Relaxed structures from a DFT study of interstitial H in WO3 (P21/c)

They can include metastable forms and reference structures, such as a clean host or a free molecule. Learned potentials proposed many of the starting structures, and made any amorphous part.

A periodic cell (HO48W16, charge +1), relaxed in r2SCAN:
65
Lattice="0 -10.3897 0 10.5708 0 0.0118 5.0934 -5.1948 7.7434" pbc="T T T"
O 3.982 -6.771 0.07
O 9.25 -6.8 0.068
O 3.977 -1.634 0.058
O 9.276 -1.577 0.072
O 2.369 -10.643 1.664
O 7.675 -10.602 1.724
O 4.981 -10.171 1.683
W 1.25 -9.218 1.661
W 6.505 -9.202 1.679
O 7.636 -5.403 1.715
O 4.962 -4.949 1.723
O 10.242 -4.931 1.697
W 1.205 -3.964 1.677
W 6.448 -3.918 1.684
O 10.262 -10.115 1.757
O 2.282 -5.493 1.771
H 11.625 -6.684 2.037
O 2.834 -8.061 2.147
O 10.912 -7.377 2.131
W 3.891 -11.791 2.197
W 9.187 -11.786 2.205
O 8.14 -8.029 2.19
O 5.509 -7.546 2.169
W 3.927 -6.613 2.2
W 9.058 -6.499 2.18
O 2.82 -2.856 2.182
O 8.092 -2.836 2.15
O 5.492 -2.336 2.189
O 10.78 -2.34 2.162
O 6.475 -9.404 3.815
O 11.793 -9.38 3.806
O 6.498 -4.198 3.817
O 11.742 -4.2 3.835
O 3.845 -11.371 3.898
O 9.138 -11.419 3.921
O 3.867 -6.229 3.913
O 9.127 -6.165 3.897
W 6.458 -9.013 5.532
W 11.716 -8.999 5.524
O 10.173 -8.021 5.548
O 7.579 -7.602 5.549
W 6.432 -3.804 5.536
O 4.885 -13.215 5.56
O 10.173 -13.224 5.619
O 7.574 -12.797 5.59
O 12.861 -12.795 5.564
O 4.894 -8.035 5.605
O 12.859 -7.605 5.595
W 11.738 -3.816 5.551
O 5.341 -10.61 6.043
O 10.633 -10.603 6.024
O 7.941 -10.224 6.026
O 5.35 -5.414 6.02
O 13.228 -5.03 6.031
W 9.131 -11.62 6.085
W 14.401 -11.601 6.093
O 13.221 -10.218 6.057
W 9.119 -6.413 6.089
W 14.419 -6.425 6.089
O 10.628 -5.419 6.057
O 7.944 -5.03 6.051
O 6.378 -14.012 7.692
O 11.694 -13.993 7.715
O 6.421 -8.804 7.707
O 11.634 -8.791 7.708

A periodic cell (HO48W16, charge -1), relaxed in r2SCAN:
65
Lattice="0 -10.3897 0 10.5708 0 0.0118 5.0934 -5.1948 7.7434" pbc="T T T"
O 4.016 -6.805 0.033
O 4.031 -1.613 0.041
O 9.334 -6.793 0.077
O 9.309 -1.603 0.051
O 2.405 -10.616 1.678
O 7.673 -10.588 1.674
W 1.32 -9.172 1.652
W 6.463 -9.122 1.653
O 2.419 -5.381 1.677
O 7.705 -5.437 1.746
W 6.628 -4.028 1.693
W 1.178 -3.942 1.685
O 4.982 -10.204 1.754
O 10.312 -10.152 1.76
O 5.043 -4.997 1.75
O 10.336 -5.028 1.832
O 7.95 -7.99 1.935
O 2.835 -8.024 2.132
O 10.944 -7.501 2.072
O 2.79 -2.824 2.127
W 3.962 -11.831 2.21
W 9.168 -11.684 2.19
O 5.42 -7.59 2.191
W 3.882 -6.501 2.192
O 8.088 -2.797 2.157
O 5.478 -2.411 2.216
O 10.728 -2.371 2.193
W 9.274 -6.766 2.34
H 9.41 -8.06 3.368
O 6.557 -9.382 3.827
O 11.826 -9.377 3.844
O 6.553 -4.213 3.845
O 3.841 -11.432 3.926
O 9.105 -11.334 3.913
O 3.814 -6.16 3.918
O 11.862 -4.184 3.85
O 9.098 -6.064 3.982
O 10.18 -13.2 5.509
W 6.45 -8.994 5.538
O 4.898 -8.017 5.527
O 4.902 -13.231 5.565
O 7.58 -12.766 5.582
W 11.735 -8.992 5.559
O 10.198 -8.018 5.581
O 7.577 -7.579 5.619
O 12.871 -7.581 5.616
W 6.453 -3.797 5.552
W 11.729 -3.797 5.556
O 12.866 -12.78 5.656
O 5.382 -10.613 6
O 10.66 -10.611 6.021
O 5.375 -5.423 6.005
O 10.671 -5.418 6.016
W 9.132 -11.596 6.07
W 14.425 -11.6 6.111
O 7.971 -10.189 6.08
O 13.269 -10.201 6.073
W 9.13 -6.374 6.065
W 14.419 -6.402 6.082
O 7.974 -4.981 6.115
O 13.26 -4.997 6.091
O 6.404 -14.02 7.663
O 11.533 -14.023 7.656
O 6.302 -8.798 7.695
O 11.708 -8.833 7.711

A periodic cell (HO48W16, charge +1), relaxed in r2SCAN:
65
Lattice="0 -10.3897 0 10.5708 0 0.0118 5.0934 -5.1948 7.7434" pbc="T T T"
O 3.853 -6.84 0.049
O 9.254 -6.797 0.048
O 9.175 -1.616 0.034
O 3.965 -1.597 0.052
O 10.348 -10.169 1.579
W 1.264 -9.157 1.616
O 5.053 -4.987 1.632
O 2.458 -10.53 1.724
O 7.734 -10.514 1.732
O 5.044 -10.18 1.665
W 6.486 -9.093 1.66
O 2.446 -5.336 1.736
O 7.74 -5.326 1.724
O 10.33 -4.987 1.672
W 6.521 -3.987 1.714
W 1.205 -3.902 1.652
O 5.437 -7.547 2.108
O 10.747 -2.346 2.092
W 3.934 -11.765 2.208
W 9.149 -11.719 2.174
O 8.066 -7.949 2.194
O 10.772 -7.576 2.16
W 3.832 -6.553 2.216
W 9.236 -6.579 2.214
O 2.791 -2.769 2.193
O 5.49 -2.368 2.152
O 2.752 -7.988 2.327
O 8.07 -2.748 2.291
O 6.464 -9.37 3.812
O 6.46 -4.246 3.802
O 11.746 -4.169 3.818
O 3.927 -11.372 3.922
O 9.321 -11.234 3.883
H 10.718 -10.149 3.888
O 11.539 -9.586 3.906
O 9.217 -6.186 3.925
O 3.927 -6.123 3.916
O 7.601 -12.774 5.432
O 12.876 -12.769 5.548
W 6.433 -8.965 5.521
O 7.588 -7.578 5.543
O 12.865 -7.605 5.472
W 6.576 -3.853 5.521
W 11.716 -3.768 5.529
O 4.934 -13.227 5.614
O 10.173 -13.179 5.566
O 4.883 -7.994 5.566
O 10.208 -8.026 5.667
W 11.85 -9.027 5.753
O 7.932 -10.207 6.01
O 13.236 -10.21 5.988
O 7.954 -5.02 5.974
O 13.223 -5.008 6.014
W 14.511 -11.713 6.066
W 9.112 -11.581 6.104
O 5.345 -10.582 6.056
W 9.203 -6.485 6.074
W 14.433 -6.357 6.08
O 5.354 -5.375 6.124
O 10.631 -5.376 6.067
O 10.614 -10.59 6.204
O 6.517 -13.915 7.669
O 11.697 -13.948 7.684
O 6.42 -8.765 7.675
O 11.766 -8.731 7.701

A periodic cell (HO48W16, charge +1), relaxed in r2SCAN:
65
Lattice="0 -10.3897 0 10.5708 0 0.0118 5.0934 -5.1948 7.7434" pbc="T T T"
O 9.322 -6.855 0.09
O 3.976 -6.814 0.062
O 4.014 -1.653 0.056
O 9.266 -1.616 0.064
O 2.402 -10.604 1.625
O 7.69 -10.597 1.704
O 4.988 -10.17 1.688
O 10.283 -10.134 1.717
W 1.262 -9.212 1.653
W 6.518 -9.206 1.664
O 2.414 -5.385 1.723
O 7.656 -5.381 1.668
O 5.013 -4.957 1.689
O 10.299 -4.979 1.693
W 1.241 -3.982 1.659
W 6.47 -3.899 1.675
W 3.911 -11.77 2.222
W 9.214 -11.791 2.212
O 2.789 -8.001 2.201
O 8.101 -8.007 2.18
O 5.497 -7.558 2.166
W 3.941 -6.598 2.202
W 9.04 -6.48 2.166
O 2.805 -2.794 2.193
O 8.092 -2.823 2.188
O 10.777 -2.359 2.172
O 5.496 -2.338 2.227
O 10.838 -7.479 2.318
H 11.467 -6.949 2.846
O 11.826 -9.463 3.831
O 6.496 -9.415 3.815
O 6.512 -4.236 3.824
O 11.778 -4.224 3.828
O 9.167 -11.383 3.918
O 3.84 -11.34 3.917
O 3.893 -6.184 3.908
O 9.111 -6.14 3.884
O 4.916 -13.206 5.544
W 6.459 -9.006 5.526
W 11.751 -9.025 5.532
O 10.219 -8.008 5.521
O 7.611 -7.617 5.544
O 12.898 -7.63 5.541
W 6.459 -3.816 5.532
W 11.741 -3.808 5.54
O 10.201 -13.21 5.58
O 7.607 -12.816 5.555
O 12.892 -12.809 5.574
O 4.92 -8.019 5.573
O 5.348 -10.603 6.049
O 7.943 -10.235 6.047
O 10.633 -5.411 6.04
O 13.227 -5.045 6.05
W 9.133 -11.611 6.092
W 14.43 -11.622 6.115
O 10.633 -10.592 6.071
O 13.231 -10.245 6.123
W 9.138 -6.427 6.095
W 14.423 -6.415 6.095
O 5.35 -5.4 6.06
O 7.944 -5.045 6.077
O 11.692 -13.992 7.702
O 6.378 -13.943 7.707
O 6.417 -8.785 7.694
O 11.661 -8.726 7.709

A periodic cell (HO120W40, charge +1), relaxed in r2SCAN:
161
Lattice="5.0934 -10.3897 7.7434 -10.3788 -5.1948 -7.7494 5.4774 -10.3897 -7.7316" pbc="T T T"
W -3.621 -14.422 -13.813
O -3.689 -14.576 -11.67
O -1.011 -16.579 -11.564
O -6.331 -11.361 -11.585
W -3.749 -14.187 -9.951
O 0.013 -18.398 -9.902
O -2.59 -17.992 -9.925
W 1.54 -14.192 -9.942
O -5.275 -13.192 -9.917
O 0.01 -13.203 -9.9
O -2.591 -12.795 -9.917
O -7.514 -10.199 -9.452
W -1.067 -21.979 -9.403
O -2.229 -20.585 -9.444
W -1.067 -16.788 -9.403
O -4.826 -15.788 -9.433
O 0.461 -15.795 -9.428
O -2.228 -15.396 -9.448
W -6.355 -11.592 -9.406
W -1.063 -11.596 -9.395
O -4.827 -10.602 -9.441
O -2.226 -10.205 -9.439
O 1.527 -19.175 -7.778
O -3.771 -13.972 -7.788
O 1.509 -13.971 -7.777
O -3.769 -8.777 -7.784
O -1.142 -22.361 -7.682
O -1.132 -17.186 -7.691
O -6.414 -11.995 -7.696
O -1.125 -12.004 -7.685
O 4.168 -11.985 -7.671
O -6.398 -6.809 -7.69
W 1.438 -19.545 -6.065
W -3.845 -14.371 -6.078
W 1.433 -14.362 -6.067
O -5.366 -10.169 -6.056
O -0.087 -10.165 -6.06
W -3.835 -9.193 -6.077
W 1.444 -9.197 -6.076
O -7.971 -5.423 -6.055
O -5.363 -4.983 -6.052
O 2.545 -21.019 -5.99
O -0.089 -20.534 -6.041
O -2.69 -15.776 -6.032
O 2.591 -15.777 -6.025
O -0.09 -15.353 -6.044
O 5.195 -15.353 -6.039
O -2.679 -10.589 -6.047
O 2.597 -10.594 -6.037
O 5.19 -10.125 -6.008
O 3 -23.591 -5.568
O 0.501 -23.002 -5.605
H 1.201 -22.316 -5.649
W -1.338 -22.051 -5.568
O -2.3 -18.382 -5.569
O 2.994 -18.384 -5.554
O 0.388 -17.943 -5.581
O -4.904 -12.754 -5.577
O 0.388 -12.754 -5.562
O 5.676 -12.744 -5.564
O -7.573 -8.002 -5.565
O -2.281 -8 -5.554
O 3.044 -8.014 -5.565
O -4.879 -7.574 -5.558
O 0.417 -7.553 -5.576
W -1.165 -16.966 -5.536
W 4.099 -16.943 -5.527
O -2.301 -13.185 -5.549
O 2.99 -13.189 -5.545
W -6.445 -11.777 -5.541
W -1.162 -11.784 -5.531
W 4.125 -11.783 -5.52
W -6.419 -6.611 -5.537
W -1.144 -6.602 -5.533
O 1.399 -19.777 -3.914
O -3.896 -14.585 -3.919
O 1.398 -14.592 -3.911
O 6.675 -14.588 -3.916
O -3.881 -9.411 -3.924
O 1.4 -9.397 -3.929
O -3.884 -4.201 -3.923
O 4.088 -21.781 -3.818
O -1.212 -16.576 -3.825
O 4.068 -16.56 -3.815
O -6.495 -11.373 -3.831
O -1.211 -11.372 -3.823
O 4.069 -11.377 -3.811
O -1.195 -6.182 -3.828
W 1.349 -19.384 -2.2
W 6.634 -19.384 -2.198
O -0.181 -18.395 -2.164
O 5.106 -18.39 -2.158
O -2.784 -17.987 -2.179
O 2.507 -17.989 -2.169
O 7.791 -17.988 -2.174
W -3.937 -14.193 -2.206
W 1.347 -14.191 -2.199
W 6.629 -14.189 -2.206
O -5.466 -13.195 -2.153
O -0.183 -13.2 -2.159
O 5.1 -13.197 -2.154
O -2.78 -12.796 -2.173
O 2.502 -12.794 -2.171
W -3.934 -8.995 -2.216
W 1.346 -8.994 -2.217
O -0.184 -8.006 -2.175
O -2.78 -7.6 -2.191
O 2.502 -7.599 -2.182
W 1.343 -3.795 -2.205
O -0.188 -2.803 -2.171
O -2.781 -2.405 -2.175
O 5.552 -20.987 -1.68
O 8.151 -20.59 -1.687
W -1.254 -16.792 -1.658
O -5.018 -15.797 -1.703
O 0.271 -15.797 -1.689
O 5.556 -15.792 -1.681
O -2.415 -15.4 -1.704
O 2.871 -15.395 -1.686
W -1.256 -11.592 -1.661
W 4.024 -11.588 -1.655
O -5.019 -10.599 -1.696
O 0.27 -10.597 -1.694
O -2.418 -10.202 -1.703
O 2.863 -10.195 -1.692
W -1.254 -6.397 -1.664
O 0.27 -5.402 -1.691
O -2.417 -5.007 -1.703
W 4.03 -16.787 -1.648
O 6.612 -19.166 -0.038
O -3.955 -14.008 -0.047
O 1.327 -13.98 -0.038
O 6.586 -13.944 -0.034
O 1.301 -8.758 -0.045
O -1.317 -6.798 0.048
O 1.317 -3.578 -0.047
O 3.975 -17.19 0.063
O -1.316 -11.984 0.054
O 3.954 -11.986 0.058
O 2.427 -15.778 1.71
O 7.652 -15.761 1.732
O 5.01 -15.34 1.69
W 1.26 -14.392 1.67
W 6.433 -14.231 1.688
O 2.381 -10.564 1.709
O -0.292 -10.152 1.688
O 5 -10.151 1.693
W 1.205 -9.116 1.668
O 2.405 -5.383 1.703
W 1.252 -3.982 1.662
O 2.795 -13.176 2.194
O 0.203 -12.759 2.162
O 5.461 -12.707 2.158
W -1.333 -11.786 2.202
W 3.836 -11.703 2.202
O 2.787 -7.989 2.18
O 0.187 -7.542 2.168
O 6.478 -14.569 3.821
O 1.201 -9.393 3.82
O 3.858 -11.348 3.917
W 3.835 -11.593 6.091

A periodic cell (HO48W16, charge +1), relaxed in r2SCAN:
65
Lattice="0 -10.3897 0 10.5708 0 0.0118 5.0934 -5.1948 7.7434" pbc="T T T"
O 1.47 -3.518 0.006
O 9.22 -6.858 0.101
O 3.96 -6.786 0.083
O 9.256 -1.597 0.093
O 5.015 -10.227 1.576
O 10.337 -4.995 1.635
O 2.441 -10.592 1.677
O 10.323 -10.186 1.744
W 1.278 -9.214 1.677
W 6.46 -9.145 1.681
O 7.731 -5.371 1.707
O 5.044 -5 1.735
W 6.549 -3.999 1.68
W 1.205 -3.926 1.714
O 7.712 -10.543 1.783
O 2.442 -5.347 1.8
W 9.153 -11.739 2.238
O 2.781 -7.997 2.202
O 5.46 -7.596 2.161
O 10.754 -7.568 2.206
W 9.219 -6.627 2.168
W 3.867 -6.549 2.233
O 8.064 -2.792 2.208
O 5.475 -2.369 2.188
O 10.75 -2.383 2.177
W 3.95 -11.785 2.261
O 8.073 -7.984 2.274
O 2.794 -2.775 2.3
O 6.414 -9.463 3.843
O 11.814 -9.421 3.851
O 9.197 -6.116 3.936
O 11.718 -4.251 3.883
O 6.5 -4.205 3.855
O 9.181 -11.408 3.958
O 3.936 -11.306 3.953
O 3.903 -6.221 3.954
O 12.885 -12.775 5.511
W 6.532 -9.071 5.548
O 10.184 -8.016 5.53
O 7.583 -7.604 5.46
O 4.871 -13.202 5.568
O 7.578 -12.79 5.594
W 11.715 -8.988 5.553
O 12.879 -7.609 5.601
W 6.404 -3.772 5.556
W 11.847 -3.837 5.587
O 10.209 -13.242 5.683
O 4.929 -8.048 5.687
W 9.123 -6.338 5.873
O 7.959 -10.224 6.017
O 13.237 -5.039 6.036
W 9.191 -11.688 6.103
W 14.413 -11.57 6.13
O 10.64 -10.601 6.076
O 13.241 -10.215 6.115
W 14.479 -6.493 6.114
O 5.356 -5.404 6.076
O 7.957 -5.006 6.061
O 5.353 -10.605 6.158
O 10.611 -5.433 6.168
O 6.389 -13.978 7.713
O 11.763 -13.952 7.727
O 11.667 -8.784 7.712
H 8.169 -7.687 7.71
O 8.883 -7.029 7.713

A periodic cell (HO48W16, charge +1), relaxed in HSE06:
65
Lattice="0 -10.3897 0 10.5708 0 0.0118 5.0934 -5.1948 7.7434" pbc="T T T"
O 3.96 -6.713 0.056
O 9.242 -6.747 0.066
O 3.965 -1.58 0.052
O 9.259 -1.518 0.059
O 2.396 -10.611 1.715
O 5.01 -10.194 1.72
W 1.25 -9.222 1.662
W 6.513 -9.209 1.677
O 4.988 -4.974 1.749
O 10.271 -4.959 1.727
W 1.214 -3.981 1.671
W 6.436 -3.91 1.68
O 7.703 -10.575 1.774
O 10.288 -10.132 1.781
O 2.317 -5.462 1.805
O 7.651 -5.374 1.767
O 2.804 -8.029 2.11
O 8.117 -8.003 2.147
O 5.478 -7.575 2.107
O 10.899 -7.401 2.11
H 11.592 -6.719 2.06
O 8.066 -2.805 2.113
O 5.469 -2.355 2.138
O 10.758 -2.363 2.098
W 3.88 -11.787 2.198
W 9.188 -11.799 2.199
W 3.926 -6.619 2.192
W 9.047 -6.493 2.184
O 2.8 -2.825 2.152
O 6.462 -9.338 3.822
O 11.784 -9.327 3.815
O 6.487 -4.14 3.825
O 11.73 -4.133 3.84
O 9.164 -11.486 3.907
O 3.851 -11.425 3.895
O 3.885 -6.29 3.898
O 9.142 -6.223 3.897
W 6.455 -9.006 5.535
W 11.722 -8.996 5.527
W 6.436 -3.799 5.536
O 4.929 -13.174 5.614
O 7.617 -12.848 5.626
O 12.903 -12.84 5.611
O 10.216 -7.981 5.6
O 12.902 -7.654 5.633
O 7.618 -7.648 5.595
W 11.737 -3.809 5.552
O 10.215 -13.185 5.664
O 4.935 -7.994 5.651
O 5.302 -10.573 6.011
O 10.592 -10.565 5.992
O 7.905 -10.268 5.971
O 13.184 -10.259 6.012
O 5.308 -5.374 5.986
O 10.593 -5.381 6.023
O 7.906 -5.07 6.005
O 13.193 -5.072 5.976
W 9.126 -11.61 6.083
W 14.398 -11.598 6.099
W 9.117 -6.406 6.092
W 14.414 -6.413 6.088
O 6.382 -14.066 7.704
O 11.708 -14.055 7.72
O 6.44 -8.868 7.711
O 11.639 -8.837 7.717

A periodic cell (HO48W16, net moment 1 μB), relaxed in HSE06:
65
Lattice="0 -10.3897 0 10.5708 0 0.0118 5.0934 -5.1948 7.7434" pbc="T T T"
O 3.972 -6.723 0.047
O 3.996 -1.591 0.039
O 9.27 -6.755 0.054
O 9.273 -1.51 0.054
O 2.394 -10.629 1.671
W 1.313 -9.186 1.651
W 6.543 -9.133 1.685
O 7.651 -5.383 1.741
W 1.253 -3.915 1.68
W 6.497 -3.871 1.682
O 7.719 -10.555 1.767
O 5.054 -10.241 1.758
O 10.328 -10.143 1.821
O 2.303 -5.478 1.811
O 5.005 -5.026 1.784
O 10.276 -4.976 1.769
O 2.789 -8.038 2.075
O 8.096 -7.976 2.118
O 5.422 -7.627 2.127
O 10.888 -7.418 2.123
H 11.585 -6.726 2.065
O 2.751 -2.814 2.115
O 8.019 -2.768 2.086
O 10.698 -2.405 2.098
W 3.909 -11.725 2.196
W 9.188 -11.719 2.199
W 3.928 -6.531 2.193
W 9.079 -6.433 2.185
O 5.382 -2.442 2.172
O 6.49 -9.345 3.834
O 11.822 -9.347 3.826
O 6.517 -4.163 3.832
O 11.748 -4.141 3.848
O 9.143 -11.474 3.92
O 3.821 -11.416 3.904
O 3.859 -6.288 3.917
O 9.111 -6.211 3.909
W 6.454 -9.017 5.543
W 11.719 -9.007 5.531
W 6.435 -3.81 5.536
O 4.924 -13.186 5.583
O 10.21 -13.196 5.647
O 7.612 -12.844 5.628
O 12.897 -12.84 5.623
O 4.928 -8.005 5.639
O 10.212 -7.991 5.564
O 7.614 -7.647 5.613
W 11.735 -3.821 5.555
O 12.895 -7.653 5.653
O 5.309 -10.586 5.995
O 10.598 -10.577 5.987
O 7.91 -10.267 5.985
O 13.189 -10.26 6.036
O 5.315 -5.387 5.977
O 10.601 -5.393 6.015
O 7.912 -5.07 6.027
O 13.198 -5.069 5.987
W 9.126 -11.623 6.075
W 14.397 -11.606 6.088
W 9.117 -6.414 6.081
W 14.414 -6.425 6.078
O 6.364 -14.062 7.682
O 11.683 -14.05 7.711
O 6.414 -8.878 7.7
O 11.608 -8.837 7.705

A periodic cell (HO48W16, charge -1), relaxed in HSE06:
65
Lattice="0 -10.3897 0 10.5708 0 0.0118 5.0934 -5.1948 7.7434" pbc="T T T"
O 4.007 -6.746 0.028
O 4.029 -1.552 0.041
O 9.299 -1.542 0.048
O 9.329 -6.734 0.066
O 2.45 -10.57 1.737
O 7.713 -10.537 1.726
W 1.311 -9.179 1.65
W 6.468 -9.124 1.653
O 2.455 -5.341 1.73
W 6.621 -4.038 1.69
W 1.179 -3.948 1.683
O 5.03 -10.238 1.799
O 10.343 -10.182 1.78
O 7.741 -5.395 1.796
O 5.076 -5.035 1.777
O 7.919 -7.937 1.913
O 10.383 -5.056 1.863
O 10.905 -7.534 2.029
O 2.801 -7.985 2.1
O 5.389 -7.621 2.141
O 2.753 -2.776 2.09
O 8.048 -2.755 2.121
O 10.696 -2.395 2.144
W 3.958 -11.83 2.214
W 9.166 -11.698 2.192
W 3.877 -6.513 2.196
O 5.443 -2.449 2.165
W 9.267 -6.765 2.343
H 9.373 -8.09 3.339
O 6.548 -9.317 3.833
O 11.81 -9.322 3.848
O 6.538 -4.159 3.849
O 3.85 -11.488 3.926
O 9.124 -11.399 3.909
O 3.831 -6.227 3.916
O 11.852 -4.122 3.853
O 9.112 -6.084 3.978
W 6.45 -8.989 5.541
O 4.936 -13.197 5.611
O 10.213 -13.171 5.558
O 7.616 -12.809 5.62
W 11.737 -8.99 5.559
O 4.932 -7.987 5.577
O 10.231 -7.984 5.615
O 7.617 -7.62 5.65
W 6.455 -3.796 5.554
W 11.729 -3.792 5.559
O 12.901 -12.823 5.699
O 12.908 -7.624 5.65
O 5.35 -10.581 5.964
O 10.626 -10.58 5.986
O 7.941 -10.227 6.027
O 13.232 -10.239 6.023
O 5.343 -5.395 5.974
O 10.639 -5.386 5.982
O 13.229 -5.036 6.039
W 9.128 -11.59 6.068
W 14.423 -11.595 6.11
W 9.13 -6.375 6.071
W 14.415 -6.397 6.081
O 7.939 -5.023 6.067
O 6.408 -14.081 7.67
O 11.549 -14.084 7.665
O 6.315 -8.861 7.7
O 11.708 -8.889 7.713

A periodic cell (HO48W16, charge +1), relaxed in DD-RSH-CAM:
65
Lattice="0 -10.3897 0 10.5708 0 0.0118 5.0934 -5.1948 7.7434" pbc="T T T"
O 3.966 -6.637 0.048
O 3.966 -1.504 0.045
O 9.244 -6.67 0.062
O 9.261 -1.439 0.052
W 1.257 -9.225 1.668
W 6.515 -9.211 1.684
W 1.219 -3.983 1.678
W 6.44 -3.914 1.684
O 2.438 -10.566 1.772
O 7.744 -10.525 1.834
O 5.054 -10.229 1.769
O 10.328 -10.159 1.831
O 7.692 -5.323 1.825
O 5.028 -5.003 1.795
O 10.307 -4.987 1.775
O 2.352 -5.417 1.856
H 11.567 -6.746 2.045
O 10.721 -2.39 2.049
O 2.773 -7.986 2.054
O 8.087 -7.956 2.088
O 5.445 -7.603 2.059
O 10.869 -7.428 2.064
O 2.764 -2.782 2.099
O 8.029 -2.759 2.059
O 5.43 -2.387 2.087
W 3.879 -11.786 2.196
W 9.187 -11.8 2.197
W 3.926 -6.618 2.187
W 9.047 -6.481 2.184
O 6.458 -9.265 3.83
O 11.781 -9.255 3.821
O 6.478 -4.065 3.832
O 11.727 -4.064 3.847
O 9.168 -11.556 3.9
O 3.861 -11.499 3.889
O 3.889 -6.36 3.888
O 9.142 -6.292 3.888
W 6.457 -9.006 5.539
W 11.726 -8.996 5.531
W 6.441 -3.8 5.54
O 10.266 -7.94 5.644
O 7.667 -7.705 5.649
W 11.739 -3.811 5.554
O 4.978 -13.133 5.665
O 10.265 -13.143 5.713
O 7.664 -12.902 5.683
O 12.952 -12.899 5.666
O 4.983 -7.953 5.699
O 12.948 -7.71 5.688
O 10.54 -10.522 5.944
O 7.853 -10.327 5.914
O 5.255 -5.332 5.938
O 7.855 -5.128 5.95
O 13.141 -5.132 5.917
O 5.249 -10.53 5.968
O 13.133 -10.319 5.955
O 10.538 -5.338 5.979
W 9.123 -11.608 6.077
W 14.393 -11.595 6.094
W 9.111 -6.404 6.085
W 14.409 -6.413 6.082
O 6.378 -14.142 7.712
O 11.707 -14.133 7.729
O 6.435 -8.94 7.72
O 11.636 -8.913 7.725

A periodic cell (HO48W16, net moment 1 μB), relaxed in DD-RSH-CAM:
65
Lattice="0 -10.3897 0 10.5708 0 0.0118 5.0934 -5.1948 7.7434" pbc="T T T"
O 3.975 -6.643 0.035
O 4.002 -1.512 0.033
O 9.272 -1.427 0.043
O 9.276 -6.676 0.053
O 2.431 -10.589 1.726
W 1.314 -9.188 1.654
W 6.544 -9.135 1.687
W 1.26 -3.915 1.68
W 6.495 -3.863 1.679
O 7.752 -10.518 1.833
O 5.092 -10.274 1.813
O 7.682 -5.342 1.803
O 5.045 -5.059 1.836
O 10.313 -5.013 1.827
O 10.363 -10.173 1.866
O 2.353 -5.424 1.856
O 2.752 -7.994 2.017
O 7.988 -2.729 2.032
O 10.659 -2.435 2.036
O 8.069 -7.938 2.059
O 5.388 -7.66 2.063
O 10.849 -7.46 2.091
H 11.53 -6.777 2.069
O 2.716 -2.773 2.063
O 5.346 -2.473 2.115
W 3.907 -11.721 2.197
W 9.185 -11.72 2.194
W 3.927 -6.526 2.188
W 9.07 -6.424 2.189
O 6.484 -9.261 3.842
O 11.824 -9.277 3.834
O 6.513 -4.082 3.838
O 9.155 -11.553 3.909
O 3.827 -11.491 3.9
O 3.866 -6.367 3.904
O 9.107 -6.283 3.907
O 11.746 -4.06 3.854
W 6.458 -9.013 5.549
W 11.729 -9.005 5.534
W 6.444 -3.808 5.542
O 4.977 -13.141 5.637
O 10.264 -7.947 5.612
W 11.74 -3.818 5.558
O 10.262 -13.151 5.701
O 7.661 -12.9 5.685
O 12.948 -12.896 5.686
O 4.979 -7.96 5.692
O 7.662 -7.703 5.676
O 12.944 -7.708 5.708
O 5.257 -10.54 5.946
O 10.547 -10.531 5.934
O 7.861 -10.324 5.922
O 5.263 -5.342 5.921
O 13.148 -5.126 5.922
O 13.142 -10.316 5.982
O 10.549 -5.346 5.962
O 7.864 -5.124 5.973
W 9.123 -11.615 6.069
W 14.395 -11.603 6.09
W 9.115 -6.411 6.076
W 14.41 -6.419 6.073
O 6.357 -14.138 7.689
O 11.687 -14.135 7.719
O 6.41 -8.955 7.707
O 11.608 -8.909 7.711

A periodic cell (HO48W16, charge -1), relaxed in DD-RSH-CAM:
65
Lattice="0 -10.3897 0 10.5708 0 0.0118 5.0934 -5.1948 7.7434" pbc="T T T"
O 4.009 -6.665 0.024
O 4.034 -1.478 0.03
O 9.297 -1.463 0.042
O 9.328 -6.659 0.057
W 1.31 -9.184 1.654
W 6.47 -9.121 1.657
W 1.179 -3.953 1.685
W 6.618 -4.04 1.692
O 2.503 -10.512 1.795
O 7.77 -10.471 1.788
O 5.09 -10.282 1.847
O 10.396 -10.228 1.829
O 2.507 -5.285 1.79
O 7.778 -5.341 1.847
O 5.122 -5.077 1.826
O 7.868 -7.87 1.875
O 10.439 -5.101 1.904
O 2.756 -7.929 2.048
O 10.852 -7.586 1.986
O 2.707 -2.72 2.031
O 5.343 -7.662 2.087
O 8 -2.7 2.066
O 5.392 -2.492 2.113
O 10.647 -2.438 2.092
W 3.951 -11.831 2.207
W 9.16 -11.702 2.191
W 3.872 -6.514 2.196
W 9.252 -6.766 2.332
H 9.338 -8.114 3.294
O 6.54 -9.241 3.843
O 3.858 -11.568 3.917
O 9.131 -11.475 3.903
O 11.813 -9.255 3.857
O 3.838 -6.3 3.911
O 6.534 -4.084 3.857
O 11.841 -4.043 3.86
O 9.123 -6.147 3.971
W 6.455 -8.986 5.548
O 10.262 -13.132 5.618
W 11.745 -8.992 5.563
O 4.98 -7.946 5.634
W 6.463 -3.797 5.559
W 11.736 -3.789 5.564
O 4.988 -13.157 5.666
O 7.664 -12.863 5.677
O 10.281 -7.942 5.658
O 7.664 -7.674 5.704
O 12.955 -7.679 5.706
O 12.947 -12.879 5.753
O 5.299 -10.539 5.914
O 10.575 -10.535 5.94
O 5.292 -5.35 5.926
O 10.591 -5.339 5.941
O 7.893 -10.281 5.971
O 13.186 -10.296 5.965
O 7.89 -5.08 6.012
O 13.18 -5.091 5.978
W 9.125 -11.586 6.067
W 14.421 -11.595 6.104
W 9.13 -6.375 6.064
W 14.412 -6.394 6.078
O 6.413 -14.16 7.679
O 11.562 -14.155 7.679
O 11.704 -8.96 7.72
O 6.315 -8.936 7.709
